Relaxed structures: Sn3Pb3S2Te4

Superlattices of Sn3Pb3S2Te4 and Sn3Pb3Se2Te4 were built with (010) interfaces. Each has n planes of S and then n of Se, and n was varied. Indices refer to the conventional cell of the ordered crystal (Pm). Each stands free: its atoms and lattice relaxed, so the two kinds of layer share one in-plane lattice. The two pure crystals are given unstrained, in the same structure.

Sn3Pb3S2Te4 (Pm), relaxed in BEEF-vdW (VASP):
{"group": "Pm", "cell": {"a": 7.793, "b": 4.491, "c": 11.377, "beta": 90.53}, "sites": [["Pb", "1b", 0.2079, 0.5, 0.6829], ["Pb", "1b", 0.4976, 0.5, 0.9942], ["Pb", "1b", 0.8204, 0.5, 0.3555], ["S", "1a", 0.3715, 0, 0.8165], ["S", "1b", 0.5013, 0.5, 0.4856], ["Sn", "1a", 0.0171, 0, 0.0181], ["Sn", "1a", 0.3609, 0, 0.3656], ["Sn", "1a", 0.6586, 0, 0.6822], ["Te", "1a", 0.0248, 0, 0.5022], ["Te", "1a", 0.6847, 0, 0.1515], ["Te", "1b", 0.1771, 0.5, 0.1693], ["Te", "1b", 0.8462, 0.5, 0.8184]]}

Sn3Pb3SeSTe4 (Pm), 1 + 1 superlattice, relaxed in PBEsol (VASP):
{"group": "Pm", "cell": {"a": 7.609, "b": 4.401, "c": 10.829, "beta": 90.17}, "sites": [["Pb", "1b", 0.1733, 0.5, 0.3474], ["Pb", "1b", 0.497, 0.5, 0.9944], ["Pb", "1b", 0.7929, 0.5, 0.672], ["S", "1b", 0.496, 0.5, 0.4932], ["Se", "1a", 0.6522, 0, 0.8326], ["Sn", "1a", 0.3326, 0, 0.6695], ["Sn", "1a", 0.6329, 0, 0.3592], ["Sn", "1a", 0.9726, 0, 0.0086], ["Te", "1a", 0.3188, 0, 0.1594], ["Te", "1a", 0.9853, 0, 0.5064], ["Te", "1b", 0.1552, 0.5, 0.8216], ["Te", "1b", 0.8234, 0.5, 0.1775]]}

Sn3Pb3SeSTe4 (Pm), 1 + 1 superlattice, relaxed in r2SCAN (VASP):
{"group": "Pm", "cell": {"a": 7.72, "b": 4.444, "c": 11.21, "beta": 90.06}, "sites": [["Pb", "1b", 0.1798, 0.5, 0.3532], ["Pb", "1b", 0.4985, 0.5, 0.9982], ["Pb", "1b", 0.796, 0.5, 0.6756], ["S", "1b", 0.5027, 0.5, 0.4826], ["Se", "1a", 0.6364, 0, 0.8236], ["Sn", "1a", 0.3305, 0, 0.6802], ["Sn", "1a", 0.6372, 0, 0.3641], ["Sn", "1a", 0.9801, 0, 0.0196], ["Te", "1a", 0.314, 0, 0.1562], ["Te", "1a", 0.9773, 0, 0.5006], ["Te", "1b", 0.1545, 0.5, 0.8182], ["Te", "1b", 0.825, 0.5, 0.17]]}

Sn3Pb3SeSTe4 (Pm), 1 + 1 superlattice, relaxed in BEEF-vdW (VASP):
{"group": "Pm", "cell": {"a": 7.838, "b": 4.513, "c": 11.444, "beta": 90.01}, "sites": [["Pb", "1b", 0.1801, 0.5, 0.6459], ["Pb", "1b", 0.4983, 0.5, 0.0001], ["Pb", "1b", 0.7984, 0.5, 0.3228], ["S", "1b", 0.5, 0.5, 0.5172], ["Se", "1a", 0.6378, 0, 0.1773], ["Sn", "1a", 0.3314, 0, 0.3197], ["Sn", "1a", 0.6361, 0, 0.6344], ["Sn", "1a", 0.9796, 0, 0.9805], ["Te", "1a", 0.3136, 0, 0.8448], ["Te", "1a", 0.9778, 0, 0.5008], ["Te", "1b", 0.1546, 0.5, 0.1829], ["Te", "1b", 0.8242, 0.5, 0.8316]]}

Sn3Pb3SeSTe4 (P1), 2 + 2 superlattice, relaxed in PBEsol (VASP):
24
Lattice="-0.0445 7.6083 -0.0001 0 -0.0001 8.7996 10.8576 -0.0055 0" pbc="T T T"
Sn 0.099 0.149 0.005
Se 8.985 2.687 0.002
Te 1.903 1.38 2.197
Pb 10.747 3.789 2.242
Se 5.393 3.88 2.195
Pb 3.701 6.357 2.171
Te 8.9 6.405 2.201
Pb 7.37 1.537 2.258
Te 5.471 0.131 4.405
Sn 0.115 0.153 4.395
S 8.923 2.772 4.399
Sn 7.3 4.994 4.405
Te 1.681 5.221 4.402
Sn 3.868 2.729 4.463
Pb 7.34 1.577 6.546
Te 1.898 1.345 6.601
S 5.331 3.826 6.602
Pb 10.734 3.797 6.559
Pb 3.758 6.272 6.628
Te 8.917 6.455 6.596
Sn 3.874 2.739 8.736
Te 5.523 0.165 8.795
Sn 7.27 5.045 8.795
Te 1.641 5.166 8.797

Sn3Pb3SeSTe4 (P1), 2 + 2 superlattice, relaxed in r2SCAN (VASP):
24
Lattice="-0.053 7.7203 0.0013 -0.0003 0.0015 8.8956 11.2087 -0.0156 -0.0004" pbc="T T T"
Se 9.2 2.803 0.007
Sn 7.596 5.147 0.015
Te 1.88 1.36 2.219
Se 5.489 3.901 2.225
Pb 3.885 6.428 2.208
Te 9.146 6.492 2.229
Pb 7.621 1.563 2.278
Pb 11.136 3.835 2.251
Sn 0.222 0.121 4.449
S 9.127 2.875 4.438
Sn 7.615 5.074 4.433
Te 5.598 0.178 4.461
Sn 4.029 2.756 4.52
Te 1.707 5.306 4.451
Pb 7.624 1.565 6.621
Pb 11.128 3.853 6.649
Te 1.89 1.357 6.676
S 5.37 3.823 6.669
Pb 3.922 6.322 6.69
Te 9.157 6.532 6.668
Sn 4.047 2.758 8.824
Sn 0.195 0.115 8.894
Te 5.642 0.198 8.882
Te 1.668 5.267 8.894

Sn3Pb3SeSTe4 (P1), 2 + 2 superlattice, relaxed in BEEF-vdW (VASP):
24
Lattice="-0.0546 7.8413 0.0023 -0.0028 0.0027 9.0335 11.4447 -0.0166 -0.0035" pbc="T T T"
Sn 0.196 0.121 0.001
Se 9.391 2.834 0.005
Sn 7.763 5.221 0.01
Pb 3.976 6.531 2.244
Te 1.896 1.386 2.256
Pb 7.802 1.578 2.314
Pb 11.393 3.907 2.278
Se 5.587 3.967 2.259
Te 9.323 6.594 2.266
Sn 0.217 0.133 4.515
Te 5.704 0.178 4.53
S 9.314 2.899 4.509
Sn 7.783 5.138 4.506
Te 1.731 5.397 4.522
Sn 4.12 2.803 4.59
Pb 7.803 1.578 6.718
Te 1.901 1.382 6.78
S 5.485 3.902 6.77
Pb 11.384 3.918 6.75
Pb 4.017 6.425 6.791
Te 9.33 6.633 6.77
Sn 4.142 2.804 8.95
Te 5.747 0.196 9.019
Te 1.694 5.356 9.032

Sn3Pb3Se2Te4 (Pm), relaxed in PBEsol (VASP):
{"group": "Pm", "cell": {"a": 7.652, "b": 4.425, "c": 10.85, "beta": 90.05}, "sites": [["Pb", "1b", 0.1997, 0.5, 0.676], ["Pb", "1b", 0.5033, 0.5, 0.9941], ["Pb", "1b", 0.8351, 0.5, 0.3433], ["Se", "1a", 0.3501, 0, 0.8335], ["Se", "1b", 0.5113, 0.5, 0.5003], ["Sn", "1a", 0.0223, 0, 0.0035], ["Sn", "1a", 0.3565, 0, 0.3501], ["Sn", "1a", 0.6647, 0, 0.6695], ["Te", "1a", 0.0159, 0, 0.5081], ["Te", "1a", 0.6828, 0, 0.1601], ["Te", "1b", 0.1797, 0.5, 0.1758], ["Te", "1b", 0.8465, 0.5, 0.8276]]}

Sn3Pb3Se2Te4 (Pm), relaxed in r2SCAN (VASP):
{"group": "Pm", "cell": {"a": 7.763, "b": 4.472, "c": 11.218, "beta": 90.23}, "sites": [["Pb", "1b", 0.1993, 0.5, 0.6796], ["Pb", "1b", 0.5032, 0.5, 0.998], ["Pb", "1b", 0.8321, 0.5, 0.3492], ["Se", "1a", 0.3643, 0, 0.8228], ["Se", "1b", 0.5035, 0.5, 0.4893], ["Sn", "1a", 0.0151, 0, 0.0175], ["Sn", "1a", 0.3549, 0, 0.3594], ["Sn", "1a", 0.6669, 0, 0.6813], ["Te", "1a", 0.0232, 0, 0.5008], ["Te", "1a", 0.6858, 0, 0.1555], ["Te", "1b", 0.1756, 0.5, 0.1674], ["Te", "1b", 0.8441, 0.5, 0.8213]]}

Sn3Pb3Se2Te4 (Pm), relaxed in BEEF-vdW (VASP):
{"group": "Pm", "cell": {"a": 7.884, "b": 4.542, "c": 11.477, "beta": 90.24}, "sites": [["Pb", "1b", 0.1981, 0.5, 0.6816], ["Pb", "1b", 0.504, 0.5, 0.0004], ["Pb", "1b", 0.8326, 0.5, 0.3506], ["Se", "1a", 0.3622, 0, 0.8223], ["Se", "1b", 0.5044, 0.5, 0.4881], ["Sn", "1a", 0.0161, 0, 0.0176], ["Sn", "1a", 0.3556, 0, 0.3602], ["Sn", "1a", 0.6664, 0, 0.6825], ["Te", "1a", 0.0229, 0, 0.4994], ["Te", "1a", 0.6861, 0, 0.1545], ["Te", "1b", 0.1756, 0.5, 0.165], ["Te", "1b", 0.8439, 0.5, 0.8199]]}
